Relaxed structures from a DFT study of P on As's site in InAs (F-43m)

They can include metastable forms and reference structures, such as a clean host or a free molecule. Learned potentials proposed many of the starting structures, and made any amorphous part.

A periodic cell (As26In27P), relaxed in r2SCAN+rVV10:
54
Lattice="9.1235 0 -9.1235 0 9.1235 -9.1235 9.1235 9.1235 0" pbc="T T T"
In 9.161 9.162 -18.212
In 12.131 12.143 -18.213
P 10.642 10.648 -16.725
As 13.681 13.679 -16.734
As 16.737 16.735 -16.73
In 9.126 6.088 -15.205
In 12.135 9.163 -15.237
In 9.151 12.142 -15.235
In 15.204 12.169 -15.203
In 12.169 15.207 -15.205
As 10.647 7.612 -13.696
As 7.611 10.647 -13.694
As 13.681 10.637 -13.691
As 10.64 13.678 -13.694
As 16.728 13.684 -13.687
As 13.686 16.727 -13.686
In 6.085 6.085 -12.165
In 3.045 9.128 -12.161
In 9.127 9.127 -12.165
In 12.169 12.17 -12.168
In 9.128 15.211 -12.162
As 10.647 4.556 -10.641
As 7.601 7.605 -10.647
As 13.684 7.603 -10.645
As 10.645 10.646 -10.647
As 16.735 10.639 -10.638
As 4.551 10.651 -10.635
As 7.605 13.684 -10.644
As 13.687 13.685 -10.645
As 10.643 16.735 -10.636
In 6.086 3.043 -9.123
In 3.045 6.087 -9.123
In 9.124 6.087 -9.127
In 6.082 9.13 -9.124
In 12.165 9.129 -9.122
In 9.126 12.167 -9.121
As 7.61 4.556 -7.604
As 4.553 7.614 -7.602
As 10.645 7.6 -7.606
As 7.602 10.644 -7.602
As 13.685 10.643 -7.603
As 10.645 13.686 -7.605
In 6.086 0.003 -6.082
In 3.043 3.046 -6.081
In 6.085 6.089 -6.085
In 9.129 9.127 -6.084
As 4.564 4.563 -4.565
As 7.607 7.602 -4.565
As 10.646 10.643 -4.563
In 0.003 3.043 -3.04
In 6.085 3.046 -3.039
In 3.044 6.088 -3.043
In 6.088 9.121 -3.04
In 6.088 6.09 -0.001

A periodic cell (As26In27P, charge +2), relaxed in r2SCAN+rVV10:
54
Lattice="9.1235 0 -9.1235 0 9.1235 -9.1235 9.1235 9.1235 0" pbc="T T T"
In 9.504 9.501 -18.215
As 17.047 17.033 -16.667
As 12.82 12.799 -16.599
P 11.059 11.045 -16.395
In 12.241 9.142 -15.075
In 9.157 12.243 -15.074
As 16.553 13.694 -13.917
As 13.686 16.566 -13.949
As 10.63 7.641 -13.661
As 7.631 10.651 -13.657
As 13.726 10.59 -13.472
As 10.601 13.723 -13.461
In 15.154 15.19 -12.249
In 9.109 9.126 -12.107
In 12.17 12.157 -12.044
In 9.088 15.291 -12.003
As 10.419 4.615 -10.903
As 4.608 10.45 -10.905
As 7.538 7.561 -10.702
As 13.667 7.564 -10.564
As 10.63 10.621 -10.584
As 16.814 10.711 -10.611
As 13.714 13.718 -10.618
As 10.739 16.819 -10.606
As 7.583 13.655 -10.53
In 9.052 6.072 -9.154
In 6.122 3.089 -9.112
In 3.089 6.117 -9.096
In 6.052 9.083 -9.15
In 12.173 9.141 -9.066
In 9.162 12.151 -9.041
As 10.609 7.555 -7.666
As 7.64 4.555 -7.553
As 7.56 10.599 -7.647
As 13.715 10.676 -7.619
As 10.682 13.709 -7.599
As 4.567 7.635 -7.549
In 6.106 0.063 -6.099
In 3.058 3.042 -6.096
In 11.964 5.909 -6.141
In 0.046 6.084 -6.088
In 6.108 6.098 -6.059
In 9.09 9.075 -6.13
In 5.923 11.976 -6.133
As 10.618 10.617 -4.664
As 4.566 4.571 -4.575
As 7.618 7.594 -4.515
In 12.155 8.964 -3.309
In 8.956 12.144 -3.301
In 6.099 3.087 -3.073
In 3.061 6.101 -3.083
In 6.168 9.077 -2.912
In 2.965 2.989 -0.733
In 6.522 6.526 -0.143

A periodic cell (As63In64P), relaxed in r2SCAN+rVV10:
128
Lattice="-12.1647 0 12.1647 0 12.1647 12.1647 -12.1647 12.1647 0" pbc="T T T"
In -6.083 6.083 0
In -9.124 9.126 0
In -3.04 0 3.042
In -6.083 3.04 3.04
In -9.124 6.082 3.041
In -3.036 6.076 3.039
In -12.165 9.126 3.041
As -10.644 10.658 4.548
As -13.673 13.687 4.548
As -4.562 4.561 4.561
As -7.604 7.603 4.561
In -6.082 0.001 6.083
In -9.125 3.04 6.082
In -3.035 3.04 6.076
In -12.165 6.083 6.082
In -6.083 6.083 6.082
In -15.206 9.124 6.082
In -9.126 9.132 6.074
In -3.041 9.123 6.082
In -12.166 12.165 6.08
In -6.09 12.166 6.075
In -9.124 15.206 6.081
As -7.604 4.561 7.602
As -10.641 7.603 7.603
As -4.562 7.603 7.603
As -13.685 10.645 7.603
As -7.604 10.645 7.603
As -16.728 13.689 7.604
As -10.646 13.685 7.603
As -13.684 16.725 7.602
In -9.124 0 9.126
In -12.166 3.041 9.125
In -6.091 3.04 9.132
In -15.206 6.083 9.124
In -9.125 6.076 9.129
In -3.041 6.082 9.123
In -18.247 9.124 9.124
In -12.165 9.124 9.123
In -6.083 9.123 9.124
In 0.002 9.132 9.131
In -15.206 12.166 9.123
In -9.124 12.166 9.124
In -3.034 12.166 9.131
In -12.165 15.206 9.124
In -6.083 15.205 9.123
In -9.124 18.248 9.123
As -13.685 7.603 10.645
As -7.604 7.602 10.646
As -16.727 10.645 10.644
As -10.645 10.644 10.644
As -4.562 10.645 10.645
As -13.685 13.685 10.644
As -7.603 13.685 10.644
As -16.727 16.726 10.645
As -10.644 16.726 10.645
As -13.685 19.768 10.645
As -10.644 4.549 10.656
As -19.783 13.687 10.658
In -15.204 3.042 12.163
In -12.166 6.081 12.164
In -6.09 6.075 12.166
In -15.207 9.124 12.165
In -9.125 9.124 12.165
In -3.033 9.132 12.166
In -24.292 12.202 12.203
In -18.25 12.166 12.164
In -12.165 12.165 12.165
In -6.083 12.166 12.165
In -21.327 15.172 12.201
In -15.206 15.206 12.165
In -9.123 15.206 12.165
In -12.164 18.247 12.165
As -13.674 4.548 13.687
As -16.728 7.604 13.688
As -10.645 7.602 13.684
As -13.685 10.644 13.685
As -7.603 10.644 13.685
As -19.783 10.659 13.686
P -22.81 13.686 13.685
As -16.726 13.684 13.685
As -10.644 13.685 13.685
As -4.561 13.685 13.685
As -19.782 16.713 13.685
As -13.685 16.727 13.685
As -7.603 16.726 13.685
As -16.726 19.768 13.681
As -10.644 19.768 13.685
As -13.672 22.823 13.685
In -9.125 6.082 15.206
In -18.256 9.133 15.203
In -12.164 9.124 15.205
In -6.083 9.123 15.206
In -21.326 12.204 15.169
In -15.206 12.165 15.205
In -9.123 12.165 15.206
In -24.295 15.171 15.17
In -18.249 15.206 15.206
In -12.165 15.206 15.206
In -15.206 18.247 15.205
As -13.684 7.601 16.725
As -16.727 10.645 16.726
As -10.644 10.644 16.726
As -19.782 13.684 16.713
As -13.685 13.685 16.726
As -7.603 13.685 16.727
As -22.81 16.713 16.713
As -16.727 16.726 16.726
As -10.644 16.726 16.727
As -19.768 19.767 16.726
As -13.685 19.768 16.726
As -16.726 22.808 16.727
In -12.163 6.076 18.24
In -9.124 9.124 18.247
In -12.164 12.165 18.247
In -15.207 15.205 18.247
In -18.247 18.248 18.247
As -13.685 10.644 19.767
As -16.727 13.681 19.768
As -10.645 13.685 19.768
As -19.769 16.726 19.767
As -13.686 16.726 19.767
As -22.812 19.768 19.768
As -16.726 19.768 19.768
As -19.768 22.809 19.768
As -13.672 13.683 22.822
As -16.727 16.726 22.808
As -19.768 19.768 22.809
As -22.81 22.822 22.822

A periodic cell (As26In27P), relaxed in HSE06:
54
Lattice="9.1235 0 -9.1235 0 9.1235 -9.1235 9.1235 9.1235 0" pbc="T T T"
In 9.161 9.162 -18.212
In 12.131 12.143 -18.213
P 10.642 10.648 -16.725
As 13.681 13.679 -16.734
As 16.737 16.735 -16.73
In 9.126 6.088 -15.205
In 12.135 9.163 -15.237
In 9.151 12.142 -15.235
In 15.204 12.169 -15.203
In 12.169 15.207 -15.205
As 10.647 7.612 -13.696
As 7.611 10.647 -13.694
As 13.681 10.637 -13.691
As 10.64 13.678 -13.694
As 16.728 13.684 -13.687
As 13.686 16.727 -13.686
In 6.085 6.085 -12.165
In 3.045 9.128 -12.161
In 9.127 9.127 -12.165
In 12.169 12.17 -12.168
In 9.128 15.211 -12.162
As 10.647 4.556 -10.641
As 7.601 7.605 -10.647
As 13.684 7.603 -10.645
As 10.645 10.646 -10.647
As 16.735 10.639 -10.638
As 4.551 10.651 -10.635
As 7.605 13.684 -10.644
As 13.687 13.685 -10.645
As 10.643 16.735 -10.636
In 6.086 3.043 -9.123
In 3.045 6.087 -9.123
In 9.124 6.087 -9.127
In 6.082 9.13 -9.124
In 12.165 9.129 -9.122
In 9.126 12.167 -9.121
As 7.61 4.556 -7.604
As 4.553 7.614 -7.602
As 10.645 7.6 -7.606
As 7.602 10.644 -7.602
As 13.685 10.643 -7.603
As 10.645 13.686 -7.605
In 6.086 0.003 -6.082
In 3.043 3.046 -6.081
In 6.085 6.089 -6.085
In 9.129 9.127 -6.084
As 4.564 4.563 -4.565
As 7.607 7.602 -4.565
As 10.646 10.643 -4.563
In 0.003 3.043 -3.04
In 6.085 3.046 -3.039
In 3.044 6.088 -3.043
In 6.088 9.121 -3.04
In 6.088 6.09 -0.001

A periodic cell (As26In27P, charge +2), relaxed in HSE06:
54
Lattice="9.1235 0 -9.1235 0 9.1235 -9.1235 9.1235 9.1235 0" pbc="T T T"
In 9.488 9.486 -18.226
As 17.039 17.027 -16.671
As 12.796 12.775 -16.563
P 11.042 11.027 -16.389
In 12.242 9.142 -15.078
In 9.158 12.243 -15.078
As 16.561 13.691 -13.906
As 13.68 16.572 -13.932
As 10.628 7.641 -13.67
As 7.634 10.645 -13.669
As 13.718 10.592 -13.475
As 10.601 13.717 -13.465
In 15.154 15.185 -12.246
In 9.111 9.126 -12.112
In 12.169 12.158 -12.038
In 9.097 15.291 -12.012
As 10.432 4.615 -10.899
As 4.612 10.462 -10.9
As 7.541 7.563 -10.705
As 13.664 7.576 -10.573
As 10.629 10.621 -10.58
As 16.814 10.713 -10.613
As 13.714 13.716 -10.613
As 10.737 16.821 -10.607
As 7.59 13.655 -10.546
In 9.053 6.071 -9.156
In 6.052 9.081 -9.152
In 6.125 3.088 -9.11
In 3.088 6.119 -9.098
In 12.17 9.14 -9.059
In 9.158 12.152 -9.04
As 10.604 7.553 -7.661
As 7.64 4.558 -7.552
As 4.568 7.634 -7.551
As 7.559 10.597 -7.647
As 13.716 10.677 -7.618
As 10.684 13.71 -7.601
In 6.1 0.055 -6.1
In 3.057 3.041 -6.097
In 11.958 5.916 -6.13
In 0.044 6.082 -6.092
In 6.109 6.101 -6.059
In 9.088 9.075 -6.125
In 5.93 11.969 -6.121
As 10.617 10.617 -4.661
As 4.567 4.572 -4.579
As 7.617 7.597 -4.512
In 12.153 8.978 -3.296
In 8.968 12.143 -3.292
In 6.106 3.082 -3.087
In 3.06 6.105 -3.091
In 6.166 9.085 -2.918
In 2.986 3.007 -0.717
In 6.542 6.545 -0.185

A periodic cell (As26In27P), relaxed in DD-RSH-CAM:
54
Lattice="9.1235 0 -9.1235 0 9.1235 -9.1235 9.1235 9.1235 0" pbc="T T T"
In 9.161 9.162 -18.212
In 12.131 12.143 -18.213
P 10.642 10.648 -16.725
As 13.681 13.679 -16.734
As 16.737 16.735 -16.73
In 9.126 6.088 -15.205
In 12.135 9.163 -15.237
In 9.151 12.142 -15.235
In 15.204 12.169 -15.203
In 12.169 15.207 -15.205
As 10.647 7.612 -13.696
As 7.611 10.647 -13.694
As 13.681 10.637 -13.691
As 10.64 13.678 -13.694
As 16.728 13.684 -13.687
As 13.686 16.727 -13.686
In 6.085 6.085 -12.165
In 3.045 9.128 -12.161
In 9.127 9.127 -12.165
In 12.169 12.17 -12.168
In 9.128 15.211 -12.162
As 10.647 4.556 -10.641
As 7.601 7.605 -10.647
As 13.684 7.603 -10.645
As 10.645 10.646 -10.647
As 16.735 10.639 -10.638
As 4.551 10.651 -10.635
As 7.605 13.684 -10.644
As 13.687 13.685 -10.645
As 10.643 16.735 -10.636
In 6.086 3.043 -9.123
In 3.045 6.087 -9.123
In 9.124 6.087 -9.127
In 6.082 9.13 -9.124
In 12.165 9.129 -9.122
In 9.126 12.167 -9.121
As 7.61 4.556 -7.604
As 4.553 7.614 -7.602
As 10.645 7.6 -7.606
As 7.602 10.644 -7.602
As 13.685 10.643 -7.603
As 10.645 13.686 -7.605
In 6.086 0.003 -6.082
In 3.043 3.046 -6.081
In 6.085 6.089 -6.085
In 9.129 9.127 -6.084
As 4.564 4.563 -4.565
As 7.607 7.602 -4.565
As 10.646 10.643 -4.563
In 0.003 3.043 -3.04
In 6.085 3.046 -3.039
In 3.044 6.088 -3.043
In 6.088 9.121 -3.04
In 6.088 6.09 -0.001

A periodic cell (As26In27P, charge +2), relaxed in DD-RSH-CAM:
54
Lattice="9.1235 0 -9.1235 0 9.1235 -9.1235 9.1235 9.1235 0" pbc="T T T"
In 9.5 9.499 -18.218
As 17.047 17.035 -16.672
As 12.805 12.782 -16.578
P 11.053 11.038 -16.39
In 12.241 9.143 -15.079
In 9.16 12.241 -15.078
As 16.554 13.695 -13.913
As 13.683 16.567 -13.941
As 10.625 7.642 -13.671
As 7.634 10.643 -13.67
As 13.722 10.593 -13.473
As 10.601 13.721 -13.463
In 15.153 15.186 -12.247
In 9.11 9.126 -12.11
In 15.289 9.081 -12.035
In 12.169 12.158 -12.039
In 9.093 15.291 -12.004
As 10.423 4.617 -10.905
As 4.614 10.455 -10.906
As 7.54 7.562 -10.704
As 13.663 7.566 -10.566
As 10.629 10.62 -10.579
As 16.819 10.71 -10.609
As 13.715 13.717 -10.613
As 10.735 16.827 -10.603
As 7.581 13.653 -10.537
In 9.053 6.071 -9.155
In 6.052 9.082 -9.152
In 6.127 3.087 -9.111
In 3.087 6.12 -9.099
In 12.173 9.14 -9.059
In 9.159 12.153 -9.039
As 10.607 7.554 -7.662
As 7.641 4.556 -7.552
As 4.567 7.635 -7.55
As 7.56 10.598 -7.647
As 13.718 10.679 -7.619
As 10.686 13.711 -7.6
In 6.101 0.054 -6.103
In 3.057 3.04 -6.096
In 11.963 5.912 -6.138
In 0.042 6.082 -6.093
In 6.11 6.101 -6.06
In 9.088 9.074 -6.126
In 5.928 11.974 -6.129
As 10.617 10.617 -4.658
As 4.566 4.572 -4.579
As 7.618 7.597 -4.511
In 12.154 8.97 -3.302
In 8.96 12.143 -3.298
In 6.106 3.082 -3.086
In 3.058 6.105 -3.091
In 2.978 3 -0.726
In 6.527 6.53 -0.154
